Relaxed structures: GaAlO3

In GaAlO3, one Ga atom in 8 was replaced by In, Hg or Pb. All runs used one cell of 40 atoms, in which the atoms and the lattice relaxed.

In substituting for Ga in GaAlO3 (R3c), 1 in 8, relaxed in PBE (VASP):
{"group": "R3", "cell": {"a": 9.944, "c": 13.385}, "sites": [["Al", "3a", 0, 0, 0.3513], ["Al", "3a", 0, 0, 0.8515], ["Al", "9b", 0.0042, 0.5023, 0.8496], ["Al", "9b", 0.1687, 0.3383, 0.6842], ["Ga", "3a", 0, 0, 0.1419], ["Ga", "9b", 0.0002, 0.5007, 0.6402], ["Ga", "9b", 0.1658, 0.8315, 0.4739], ["In", "3a", 0, 0, 0.6332], ["O", "9b", 0.0082, 0.322, 0.5878], ["O", "9b", 0.0083, 0.8536, 0.2531], ["O", "9b", 0.0095, 0.6878, 0.0847], ["O", "9b", 0.0107, 0.1858, 0.0869], ["O", "9b", 0.0117, 0.8091, 0.5832], ["O", "9b", 0.0123, 0.162, 0.7555], ["O", "9b", 0.1728, 0.1545, 0.9202], ["O", "9b", 0.1755, 0.0194, 0.4214]]}

Hg substituting for Ga in GaAlO3 (R3c), 1 in 8, spin-polarized, relaxed in PBE (VASP):
{"group": "R3", "cell": {"a": 9.973, "c": 13.419}, "sites": [["Al", "3a", 0, 0, 0.3518], ["Al", "3a", 0, 0, 0.8494], ["Al", "9b", 0.006, 0.5025, 0.8493], ["Al", "9b", 0.1681, 0.3386, 0.684], ["Ga", "3a", 0, 0, 0.142], ["Ga", "9b", 0.0001, 0.5023, 0.1394], ["Ga", "9b", 0.0006, 0.5016, 0.6399], ["Hg", "3a", 0, 0, 0.6263], ["O", "9b", 0.0071, 0.3215, 0.5889], ["O", "9b", 0.0076, 0.854, 0.2534], ["O", "9b", 0.0092, 0.6885, 0.0837], ["O", "9b", 0.0108, 0.1856, 0.0873], ["O", "9b", 0.0133, 0.8, 0.582], ["O", "9b", 0.0139, 0.1662, 0.759], ["O", "9b", 0.1707, 0.153, 0.9209], ["O", "9b", 0.1756, 0.02, 0.4222]]}

Pb substituting for Ga in GaAlO3 (R3c), 1 in 8, spin-polarized, relaxed in PBE (VASP):
{"group": "R3", "cell": {"a": 10.009, "c": 13.398}, "sites": [["Al", "3a", 0, 0, 0.3524], ["Al", "3a", 0, 0, 0.8495], ["Al", "9b", 0.008, 0.5036, 0.8494], ["Al", "9b", 0.1695, 0.3412, 0.6846], ["Ga", "3a", 0, 0, 0.1427], ["Ga", "9b", 0.0013, 0.5025, 0.6392], ["Ga", "9b", 0.1656, 0.829, 0.4728], ["O", "9b", 0.0069, 0.8544, 0.254], ["O", "9b", 0.0073, 0.3218, 0.5892], ["O", "9b", 0.0102, 0.6903, 0.084], ["O", "9b", 0.0109, 0.1851, 0.0878], ["O", "9b", 0.0124, 0.7943, 0.5831], ["O", "9b", 0.0137, 0.1643, 0.7565], ["O", "9b", 0.1692, 0.152, 0.9204], ["O", "9b", 0.1744, 0.0184, 0.4242], ["Pb", "3a", 0, 0, 0.6194]]}
